Relaxed structures: MgHg3Ge2Se8

In MgHg3Ge2Se8, every Ge atom was replaced by Ti or Sn. Each began in the structure of MgHg3Ge2Se8, and the atoms and the lattice relaxed within its symmetry.

MgHg3Sn2Se8 (C2), held on the lattice of MgHg3Ge2Se8, relaxed in PBE (VASP):
{"group": "C2", "cell": {"a": 8.228, "b": 11.544, "c": 8.232, "beta": 90.0}, "sites": [["Hg", "2b", 0, 0.0014, 0.5], ["Hg", "4c", 0.2495, 0.2501, 0.7539], ["Mg", "2a", 0, 0.4984, 0], ["Se", "4c", 0.0084, 0.8916, 0.7885], ["Se", "4c", 0.0112, 0.3893, 0.2753], ["Se", "4c", 0.2117, 0.6124, 0.5071], ["Se", "4c", 0.2242, 0.1068, 0.0122], ["Sn", "4c", 0.2466, 0.7499, 0.7506]]}
